Relaxed structures: Sr2Hf3O8

Hydrostatic pressure was applied to Sr2Hf3O8. The atoms and the lattice relaxed at each pressure.

Sr2Hf3O8 (C2/m), at 1.5 GPa, relaxed in r2SCAN:
{"group": "C2/m", "cell": {"a": 11.785, "b": 6.496, "c": 5.436, "beta": 110.76}, "sites": [["Hf", "2a", 0, 0, 0], ["Hf", "4h", 0, 0.2629, 0.5], ["O", "4i", 0.0968, 0, 0.4076], ["O", "4i", 0.1041, 0.5, 0.457], ["O", "8j", 0.1031, 0.2172, 0.8918], ["Sr", "4i", 0.2202, 0.5, 0.1591]]}

Sr2Hf3O8 (C2/m), at 1.5 GPa, relaxed in PBEsol:
{"group": "C2/m", "cell": {"a": 11.7, "b": 6.471, "c": 5.413, "beta": 110.73}, "sites": [["Hf", "2a", 0, 0, 0], ["Hf", "4h", 0, 0.2628, 0.5], ["O", "4i", 0.0976, 0, 0.4082], ["O", "4i", 0.1044, 0.5, 0.4552], ["O", "8j", 0.1043, 0.2172, 0.8925], ["Sr", "4i", 0.2204, 0.5, 0.1584]]}

Sr2Hf3O8 (C2/m), at 3 GPa, relaxed in r2SCAN:
{"group": "C2/m", "cell": {"a": 11.713, "b": 6.477, "c": 5.421, "beta": 110.81}, "sites": [["Hf", "2a", 0, 0, 0], ["Hf", "4h", 0, 0.2629, 0.5], ["O", "4i", 0.0975, 0, 0.4081], ["O", "4i", 0.1051, 0.5, 0.4585], ["O", "8j", 0.1035, 0.2174, 0.8923], ["Sr", "4i", 0.2201, 0.5, 0.159]]}

Sr2Hf3O8 (C2/m), at 3 GPa, relaxed in PBEsol:
{"group": "C2/m", "cell": {"a": 11.628, "b": 6.452, "c": 5.398, "beta": 110.78}, "sites": [["Hf", "2a", 0, 0, 0], ["Hf", "4h", 0, 0.2628, 0.5], ["O", "4i", 0.0983, 0, 0.4086], ["O", "4i", 0.1055, 0.5, 0.4568], ["O", "8j", 0.1047, 0.2175, 0.8931], ["Sr", "4i", 0.2203, 0.5, 0.1583]]}

Sr2Hf3O8 (C2/m), at 4.5 GPa, relaxed in r2SCAN:
{"group": "C2/m", "cell": {"a": 11.645, "b": 6.458, "c": 5.407, "beta": 110.85}, "sites": [["Hf", "2a", 0, 0, 0], ["Hf", "4h", 0, 0.2629, 0.5], ["O", "4i", 0.0981, 0, 0.4085], ["O", "4i", 0.1061, 0.5, 0.4601], ["O", "8j", 0.1039, 0.2177, 0.8928], ["Sr", "4i", 0.22, 0.5, 0.1589]]}

Sr2Hf3O8 (C2/m), at 4.5 GPa, relaxed in PBEsol:
{"group": "C2/m", "cell": {"a": 11.559, "b": 6.434, "c": 5.384, "beta": 110.82}, "sites": [["Hf", "2a", 0, 0, 0], ["Hf", "4h", 0, 0.2628, 0.5], ["O", "4i", 0.0989, 0, 0.4091], ["O", "4i", 0.1065, 0.5, 0.4585], ["O", "8j", 0.105, 0.2177, 0.8936], ["Sr", "4i", 0.2201, 0.5, 0.1582]]}
